Computed properties of Ga5PSb4 (I-4)

This crystal was modelled from Ga5AsSb4 (I-4; itself made from GaSb by substitution) by replacing As by P.

Method
VASP relaxed the cell in PBEsol, with PBE PAW potentials (P, Ga_d, Sb), a 520 eV cutoff, Gaussian smearing of 0.02 eV. That geometry also served for the hybrid HSE06@PBE (GPAW) and r2SCAN+D3(BJ) (GPAW). A copy was also relaxed with the machine-learned potential PET-MAD-S 1.6.

Computing times, on virtual CPUs of a shared server
Method | k-points | One run
PBEsol (VASP) | 5×5×5 | not given
r2SCAN+D3(BJ) (GPAW) | 5×5×5 | 6.6 min on 8 CPUs
HSE06@PBE (GPAW) | 3×3×3 | 2 min on 4 CPUs
PET-MAD-S 1.6 | n/a | under 1 s on 1 CPU
One run is the wall time to compute the 10-atom cell from scratch, at fixed geometry with those k-points, plus any analysis of its bands, orbitals and charges, which differs between methods.

The formation energy's elemental references include orthorhombic P.

Properties
Band gap (eV): PBEsol gives 0.30, HSE06@PBE gives 1.02, r2SCAN+D3(BJ) gives 0.83
Formation energy (eV/atom): PBEsol gives −0.160, PET-MAD-S 1.6 gives −0.268
Volume per atom (Å³): PBEsol gives 26.60, PET-MAD-S 1.6 gives 26.90
Bulk modulus (GPa): PET-MAD-S 1.6 gives 53
Harmonic-mean electron mass (m_e): PBEsol gives 0.020
Harmonic-mean hole mass (m_e): PBEsol gives 0.05

In PBEsol the gap is direct; the valence edge is mainly Sb p and Ga p; the conduction edge is mainly Ga s and Sb s.

Stability
At 0 K, PET-MAD-S 1.6 finds no imaginary vibration in a supercell of 80 atoms.

Structure
data_Ga5PSb4
_symmetry_space_group_name_H-M 'I-4'
_symmetry_Int_Tables_number 82
_cell_length_a 9.435
_cell_length_b 9.435
_cell_length_c 5.975
_cell_angle_alpha 90
_cell_angle_beta 90
_cell_angle_gamma 90
loop_
_atom_site_label
_atom_site_fract_x
_atom_site_fract_y
_atom_site_fract_z
Ga1 0.3137 0.4075 0.2258
Ga2 0.5 0 0.25
P1 0 0 0.5
Sb1 0.1007 0.2941 0.0004